Relaxed structures: V2Mn

In V2Mn, one Mn atom in 9 was replaced by Ti or Fe. All runs used one cell of 27 atoms, in which the atoms and the lattice relaxed.

Ti substituting for Mn in V2Mn (P-3m1), 1 in 9, relaxed in PBE (Quantum ESPRESSO):
{"group": "R-3m", "cell": {"a": 12.233, "c": 7.841}, "sites": [["Mn", "6c", 0, 0, 0.3372], ["Mn", "18f", 0, 0.3334, 0], ["Ti", "3a", 0, 0, 0], ["V", "18h", 0.1036, 0.5518, 0.7757], ["V", "18h", 0.1105, 0.5553, 0.1071], ["V", "18h", 0.1111, 0.2222, 0.775]]}

Fe substituting for Mn in V2Mn (P-3m1), 1 in 9, relaxed in PBE (Quantum ESPRESSO):
{"group": "R-3m", "cell": {"a": 12.172, "c": 7.762}, "sites": [["Fe", "3a", 0, 0, 0], ["Mn", "6c", 0, 0, 0.3335], ["Mn", "18f", 0, 0.3333, 0], ["V", "18h", 0.1108, 0.5554, 0.7753], ["V", "18h", 0.1109, 0.2218, 0.4419], ["V", "18h", 0.1111, 0.5556, 0.4422]]}
